Computed properties of Ti2Co3Cu (R-3m)

Ti2Co3Cu was built from Nb2Co3Cu (R-3m; itself made from NbCo2 by substitution) by replacing Nb by Ti.

How was it computed?
Our DFT code relaxed the cell in r2SCAN, with our DFT code's soft PAW datasets, plane waves to 500 eV, Gaussian smearing of 0.1 eV. That geometry also served for LAK (VASP). A copy was also relaxed with PBEsol (our DFT code) and the machine-learned potential PET-OMat-S.

Computing times, on virtual CPUs of a shared AMD EPYC server
Method | k-points | One run
r2SCAN (our DFT code) | 9×9×9 | 75 s on 1 CPU
PBEsol (our DFT code) | 9×9×9 | 74 s on 1 CPU
r2SCAN+SOC (VASP) | 9×9×9 | not given
LAK (VASP) | 9×9×9 | not given
mBEEF (VASP) | 9×9×9 | not given
PET-OMat-S | n/a | under 1 s on 1 CPU
PBEsol+DMFT (w2dynamics) | 12×12×12 | not given
One run is the wall time to compute the 6-atom cell from scratch, at fixed geometry with those k-points, plus any analysis of its bands, orbitals and charges, which differs between methods. DMFT's k-points and times are for primitive cells, which can have fewer atoms, and one run covers its bands and all the iterations of its loop.

r2SCAN tends to overstate a metal's moments. The density of states is a broadened average over interpolated bands, and can be 20% or more from the value at the Fermi level itself. The spins were started parallel, and another order may lie lower.

Where are the atoms?
Trigonal, R-3m (No. 166, hexagonal axes), with a = 4.707 Å, c = 11.984 Å
Co 9d (0, 1/2, 1/2)
Cu 3a (0, 0, 0)
Ti 6c (0, 0, 0.3796)

What does the calculation predict?
Property | Method and value
Formation energy (eV/atom) | PBEsol gives −0.230, PET-OMat-S gives −0.225
Spin moment per atom (μB) | PBEsol gives 0.18, LAK gives 0.81
Volume per atom (Å³) | PBEsol gives 12.07, PET-OMat-S gives 12.56
Bulk modulus (GPa) | PBEsol gives 193, PET-OMat-S gives 172
Density of states at E_F (states/eV per atom) | PBEsol gives 1.42, LAK gives 1.10
Shear modulus (GPa) | PBEsol gives 91, PET-OMat-S gives 76
Debye temperature from elasticity (K) | PBEsol gives 499, PET-OMat-S gives 458
Highest phonon at Γ (cm⁻¹) | PBEsol gives 407, PET-OMat-S gives 394

The hybrid HSE06 in our DFT code has no result, as its electronic state failed the program's own checks. Dynamical mean-field theory (PBEsol+DMFT in w2dynamics; U = 7.3 eV and J = 0.88 eV on Co d; U = 9.4 eV and J = 0.98 eV on Cu d; U = 3.7 eV and J = 0.57 eV on Ti d) describes the paramagnet at 600 K. Such results depend on U and J. The paramagnet is a Fermi liquid. It has a mass enhancement of 1.6 and no large unscreened d moment.

What is known of its stability?
At 0 K, PBEsol finds it unstable, with imaginary vibration at the zone centre (down to 84i cm⁻¹).